Tetragonal Mg4Ni3Cu from first principles

Mg4Ni3Cu was derived from Mg4Pt3Cu (I4/mmm) by replacing Pt by Ni.

How was it computed?
We optimised the atoms and lattice with plane-wave r2SCAN in our DFT code, keeping the symmetry. For comparison we relaxed it with the hybrid HSE06 (our DFT code), PBEsol (our DFT code) and the hybrid HISS+SOC (our DFT code).

Computing times, on virtual CPUs of a shared AMD EPYC server
Method | k-points | One run
r2SCAN (our DFT code) | 9×9×9 | 51 s on 1 CPU
PBEsol (our DFT code) | 9×9×9 | 37 s on 1 CPU
TM (VASP) | 9×9×9 | not given
r2SCAN+rVV10 (our DFT code) | 9×9×9 | 3 min on 1 CPU
HSE06 (our DFT code) | 7×7×7 | 95 s on 6 CPUs
HISS+SOC (our DFT code) | 7×7×7 | 3.3 min on 16 CPUs
One run is the wall time to compute the 8-atom cell from scratch, at fixed geometry with those k-points, plus any analysis of its bands, orbitals and charges, which differs between methods.

The properties listed below are for a state with no moment on Ni. HSE06 tends to make a metal's bands too wide and its moments too large, so a GGA is often nearer to measurement. HISS+SOC tends to make a metal's bands too wide and its moments too large, so a GGA is often nearer to measurement. HISS is a doubly range-separated hybrid on PBE, with exact exchange only at middle range. The density of states is a broadened average over interpolated bands, and can be 20% or more from the value at the Fermi level itself.

Where are the atoms?
The crystal is tetragonal (I4/mmm). Its primitive cell in extended XYZ format, in Å:
8
Lattice="0 -4.2822 0 -4.2822 0 0 2.1411 -2.1411 -6.1319" pbc="T T T"
Mg -2.141 -4.282 -4.573
Mg 0 -2.141 -1.559
Mg 0 -2.141 -4.573
Mg -2.141 -4.282 -1.559
Cu -2.141 -2.141 0
Ni 0 0 0
Ni -2.141 -2.141 -3.081
Ni 0 -4.282 -3.051

What does the calculation predict?
Formation energy (eV/atom): r2SCAN gives −0.070, HSE06 gives −0.130, PBEsol gives −0.084
Volume per atom (Å³): r2SCAN gives 14.06, HSE06 gives 14.25, PBEsol gives 13.97, HISS+SOC gives 14.16
Bulk modulus (GPa): r2SCAN gives 92, HSE06 gives 86, PBEsol gives 92
Density of states at E_F (states/eV per atom): r2SCAN gives 0.53, HSE06 gives 0.39, PBEsol gives 0.54, HISS+SOC gives 0.35
Shear modulus (GPa): r2SCAN gives 34, PBEsol gives 32
Debye temperature from elasticity (K): r2SCAN gives 361, PBEsol gives 350
Highest phonon at Γ (cm⁻¹): HSE06 gives 312, PBEsol gives 322

It has no band gap in r2SCAN. It has none in HSE06 or HISS+SOC either. The force field EAM has no result, as it relaxes the parent to another structure.

What is known of its stability?
At 0 K, PBEsol finds no imaginary vibration at the zone centre.